Relaxed structures: FeCN2

Films of FeCN2 with (11-20) faces were cut to different thicknesses. Each has the bulk's composition, and bare surfaces. The in-plane lattice was held at the bulk's, and all atoms relaxed.

FeCN2 (P63/mmc), spin-polarized, not the ground state, relaxed in PBEsol:
{"group": "P6_3/mmc", "cell": {"a": 3.052, "c": 9.664}, "sites": [["C", "2c", "1/3", "2/3", 0.25], ["Fe", "2a", 0, 0, 0], ["N", "4f", "1/3", "2/3", 0.1222]]}

The (11-20) surface of FeCN2 (P63/mmc), 4.6 Å film, spin-polarized, not the ground state, relaxed in PBEsol:
24
Lattice="9.6643 0 0 0 5.2864 0 0 0 16.052" pbc="T T F"
N 6.014 1.118 6.492
C 7.248 1.128 6.478
N 8.482 1.118 6.492
N 1.182 4.168 6.492
C 2.416 4.159 6.478
N 3.65 4.168 6.492
Fe 0 2.643 6.821
Fe 4.832 2.643 6.821
Fe 0 0 8.026
Fe 4.832 0 8.026
N 1.191 1.548 8.026
C 2.416 1.524 8.026
N 3.641 1.548 8.026
N 6.023 3.738 8.026
N 8.473 3.738 8.026
C 7.248 3.762 8.026
Fe 0 2.643 9.231
Fe 4.832 2.643 9.231
N 6.014 1.118 9.56
C 7.248 1.128 9.574
N 8.482 1.118 9.56
N 1.182 4.168 9.56
C 2.416 4.159 9.574
N 3.65 4.168 9.56

The (11-20) surface of FeCN2 (P63/mmc), 4.6 Å film, spin-polarized, not the ground state, relaxed in r2SCAN:
24
Lattice="9.6126 0 0 0 5.4558 0 0 0 16.052" pbc="T T F"
N 5.982 1.162 6.447
C 7.209 1.171 6.433
N 8.437 1.162 6.447
N 1.176 4.293 6.447
C 2.403 4.285 6.433
N 3.631 4.293 6.447
Fe 0 2.728 6.763
Fe 4.806 2.728 6.763
Fe 0 0 8.026
Fe 4.806 0 8.026
N 1.191 1.641 8.026
C 2.403 1.642 8.026
N 3.616 1.641 8.026
N 5.997 3.815 8.026
C 7.209 3.814 8.026
N 8.422 3.815 8.026
Fe 0 2.728 9.289
Fe 4.806 2.728 9.289
N 5.982 1.162 9.605
C 7.209 1.171 9.619
N 8.437 1.162 9.605
N 1.176 4.293 9.605
C 2.403 4.285 9.619
N 3.631 4.293 9.605

The (11-20) surface of FeCN2 (P63/mmc), 6.1 Å film, spin-polarized, not the ground state, relaxed in PBEsol:
32
Lattice="9.6643 0 0 0 5.2864 0 0 0 17.578" pbc="T T F"
N 6.015 1.173 6.594
C 7.248 1.181 6.584
N 8.482 1.173 6.594
N 1.183 4.113 6.594
C 2.416 4.106 6.584
N 3.65 4.113 6.594
Fe 0 2.643 7.072
Fe 4.832 2.643 7.072
Fe 0 0 7.911
Fe 4.832 0 7.911
N 1.192 1.506 8.006
C 2.416 1.478 7.999
N 3.64 1.506 8.006
N 6.024 3.78 8.006
C 7.248 3.808 7.999
N 8.472 3.78 8.006
N 6.024 1.137 9.572
N 8.472 1.137 9.572
C 7.248 1.165 9.579
N 1.192 4.15 9.572
C 2.416 4.122 9.579
N 3.64 4.15 9.572
Fe 0 2.643 9.667
Fe 4.832 2.643 9.667
Fe 0 0 10.506
Fe 4.832 0 10.506
N 1.183 1.47 10.984
C 2.416 1.463 10.994
N 3.65 1.47 10.984
N 6.015 3.816 10.984
C 7.248 3.824 10.994
N 8.482 3.816 10.984

The (11-20) surface of FeCN2 (P63/mmc), 6.1 Å film, spin-polarized, not the ground state, relaxed in r2SCAN (doubtful):
32
Lattice="9.6126 0 0 0 5.4558 0 0 0 17.578" pbc="T T F"
C 7.209 1.159 6.337
C 2.403 4.296 6.337
N 5.981 1.153 6.35
N 8.437 1.153 6.35
N 1.175 4.303 6.35
N 3.631 4.303 6.35
Fe 0 2.728 6.723
Fe 4.806 2.728 6.723
Fe 0 0 7.812
Fe 4.806 0 7.812
N 1.182 1.725 8.081
C 2.403 1.715 8.07
N 3.624 1.725 8.081
N 5.989 3.731 8.081
C 7.209 3.741 8.07
N 8.43 3.731 8.081
N 5.989 1.003 9.497
C 7.209 1.013 9.508
N 8.43 1.003 9.497
C 2.403 4.443 9.508
N 1.182 4.453 9.497
N 3.624 4.453 9.497
Fe 0 2.728 9.766
Fe 4.806 2.728 9.766
Fe 0 0 10.855
Fe 4.806 0 10.855
N 1.175 1.575 11.228
C 2.403 1.568 11.241
N 3.631 1.575 11.228
N 5.981 3.881 11.228
C 7.209 3.887 11.241
N 8.437 3.881 11.228

The (11-20) surface of FeCN2 (P63/mmc), 7.6 Å film, spin-polarized, not the ground state, relaxed in PBEsol:
40
Lattice="9.6643 0 0 0 5.2864 0 0 0 19.104" pbc="T T F"
N 6.014 1.123 6.464
C 7.248 1.129 6.452
N 8.483 1.123 6.464
N 1.182 4.163 6.464
C 2.416 4.158 6.452
N 3.65 4.163 6.464
Fe 0 2.643 6.86
Fe 4.832 2.643 6.86
Fe 0 0 7.84
Fe 4.832 0 7.84
C 2.416 1.623 8.049
C 7.248 3.663 8.049
N 1.188 1.63 8.054
N 3.644 1.63 8.054
N 6.02 3.657 8.054
N 8.476 3.657 8.054
N 6.011 0.945 9.552
C 7.248 0.944 9.552
N 8.485 0.945 9.552
Fe 0 2.643 9.552
Fe 4.832 2.643 9.552
N 1.179 4.341 9.552
C 2.416 4.342 9.552
N 3.653 4.341 9.552
N 1.188 1.63 11.05
C 2.416 1.623 11.055
N 3.644 1.63 11.05
N 6.02 3.657 11.05
C 7.248 3.663 11.055
N 8.476 3.657 11.05
Fe 0 0 11.264
Fe 4.832 0 11.264
Fe 0 2.643 12.244
Fe 4.832 2.643 12.244
N 6.014 1.123 12.64
N 8.483 1.123 12.64
N 1.182 4.163 12.64
N 3.65 4.163 12.64
C 7.248 1.129 12.652
C 2.416 4.158 12.652

The (11-20) surface of FeCN2 (P63/mmc), 7.6 Å film, spin-polarized, not the ground state, relaxed in r2SCAN:
40
Lattice="9.6126 0 0 0 5.4558 0 0 0 19.104" pbc="T T F"
C 7.209 1.147 6.348
C 2.403 4.309 6.348
N 5.982 1.142 6.361
N 8.437 1.142 6.361
N 1.175 4.314 6.361
N 3.631 4.314 6.361
Fe 0 2.728 6.689
Fe 4.806 2.728 6.689
Fe 0 0 7.843
Fe 4.806 0 7.843
N 1.184 1.727 8.024
C 2.403 1.718 8.017
N 3.622 1.727 8.024
N 5.99 3.729 8.024
C 7.209 3.738 8.017
N 8.429 3.729 8.024
N 5.981 0.941 9.552
C 7.209 0.939 9.552
N 8.438 0.941 9.552
Fe 0 2.728 9.552
Fe 4.806 2.728 9.552
N 1.175 4.515 9.552
C 2.403 4.516 9.552
N 3.632 4.515 9.552
N 1.184 1.727 11.08
C 2.403 1.718 11.087
N 3.622 1.727 11.08
N 5.99 3.729 11.08
C 7.209 3.738 11.087
N 8.429 3.729 11.08
Fe 0 0 11.261
Fe 4.806 0 11.261
Fe 0 2.728 12.415
Fe 4.806 2.728 12.415
N 5.982 1.142 12.743
N 8.437 1.142 12.743
N 1.175 4.314 12.743
N 3.631 4.314 12.743
C 7.209 1.147 12.756
C 2.403 4.309 12.756
